Relaxed structures: TiPd

The outermost plane of Pd on both faces of a (010) film of TiPd was replaced by Ni, Pt or Au. The film has 10 atoms in its cell. They relaxed, at the in-plane lattice that an earlier step gave it.

A (010) film of TiPd, about 11 Å thick (on the ordered crystal's own axes), relaxed in PBEsol:
10
Lattice="4.8541 0.0009 0 -0.1508 2.7512 0 0 0 22.0461" pbc="T T F"
Pd 0.934 1.389 6.55
Ti 3.303 2.697 6.542
Ti 1.4 0.087 8.748
Pd 3.837 1.349 8.77
Pd 0.758 1.375 11.023
Ti 3.162 2.612 11.023
Ti 1.4 0.087 13.298
Pd 3.837 1.349 13.276
Pd 0.934 1.389 15.496
Ti 3.303 2.697 15.504

A (010) film of TiPd, about 11 Å thick (on the ordered crystal's own axes), relaxed in r2SCAN:
10
Lattice="4.8541 0.0009 0 -0.1508 2.7512 0 0 0 22.0461" pbc="T T F"
Pd 0.977 1.388 6.484
Ti 3.347 2.704 6.458
Ti 1.366 0.077 8.711
Pd 3.797 1.345 8.731
Pd 0.742 1.382 11.023
Ti 3.155 2.618 11.023
Ti 1.366 0.077 13.335
Pd 3.797 1.345 13.315
Pd 0.977 1.388 15.562
Ti 3.347 2.704 15.588

A (010) film of TiPd, about 11 Å thick (on the ordered crystal's own axes), with Ni for the outermost Pd, relaxed in PBEsol:
10
Lattice="4.8541 0.0009 0 -0.1508 2.7512 0 0 0 21.962" pbc="T T F"
Ti 3.323 2.687 6.563
Ni 0.941 1.398 6.71
Ti 1.378 0.08 8.654
Pd 3.845 1.346 8.754
Pd 0.764 1.374 10.981
Ti 3.133 2.635 10.981
Pd 3.845 1.346 13.208
Ti 1.378 0.08 13.308
Ni 0.941 1.398 15.252
Ti 3.323 2.687 15.399

A (010) film of TiPd, about 11 Å thick (on the ordered crystal's own axes), with Ni for the outermost Pd, relaxed in r2SCAN:
10
Lattice="4.8541 0.0009 0 -0.1508 2.7512 0 0 0 21.962" pbc="T T F"
Ti 3.35 2.693 6.489
Ni 0.967 1.397 6.665
Ti 1.357 0.073 8.62
Pd 3.819 1.345 8.719
Pd 0.752 1.378 10.981
Ti 3.13 2.638 10.981
Pd 3.819 1.345 13.243
Ti 1.357 0.073 13.342
Ni 0.967 1.397 15.297
Ti 3.35 2.693 15.473

A (010) film of TiPd, about 11 Å thick (on the ordered crystal's own axes), with Pt for the outermost Pd, relaxed in PBEsol:
10
Lattice="4.8541 0.0009 0 -0.1508 2.7512 0 0 0 21.962" pbc="T T F"
Ti 3.361 2.721 6.429
Pt 1.005 1.397 6.538
Ti 1.368 0.069 8.716
Pd 3.788 1.345 8.704
Pd 0.7 1.367 10.981
Ti 3.126 2.599 10.981
Ti 1.368 0.069 13.246
Pd 3.788 1.345 13.258
Pt 1.005 1.397 15.424
Ti 3.361 2.721 15.533

A (010) film of TiPd, about 11 Å thick (on the ordered crystal's own axes), with Pt for the outermost Pd, relaxed in r2SCAN:
10
Lattice="4.8541 0.0009 0 -0.1508 2.7512 0 0 0 21.962" pbc="T T F"
Ti 3.488 2.74 6.308
Pt 1.13 1.39 6.505
Pd 3.687 1.354 8.626
Ti 1.293 0.045 8.703
Pd 0.61 1.366 10.981
Ti 3.065 2.607 10.981
Ti 1.293 0.045 13.258
Pd 3.687 1.354 13.336
Pt 1.13 1.39 15.457
Ti 3.488 2.74 15.654

A (010) film of TiPd, about 11 Å thick (on the ordered crystal's own axes), with Au for the outermost Pd, relaxed in PBEsol:
10
Lattice="4.8541 0.0009 0 -0.1508 2.7512 0 0 0 21.962" pbc="T T F"
Au 0.862 1.376 6.38
Ti 3.225 2.696 6.479
Ti 1.456 0.102 8.724
Pd 3.884 1.356 8.722
Pd 0.8 1.372 10.981
Ti 3.215 2.6 10.981
Ti 1.456 0.102 13.238
Pd 3.884 1.356 13.24
Ti 3.225 2.696 15.483
Au 0.862 1.376 15.581

A (010) film of TiPd, about 11 Å thick (on the ordered crystal's own axes), with Au for the outermost Pd, relaxed in r2SCAN:
10
Lattice="4.8541 0.0009 0 -0.1508 2.7512 0 0 0 21.962" pbc="T T F"
Au 0.875 1.378 6.304
Ti 3.239 2.701 6.395
Ti 1.437 0.097 8.685
Pd 3.867 1.347 8.687
Pd 0.807 1.38 10.981
Ti 3.228 2.604 10.981
Ti 1.437 0.097 13.277
Pd 3.867 1.347 13.275
Ti 3.239 2.701 15.567
Au 0.875 1.378 15.658
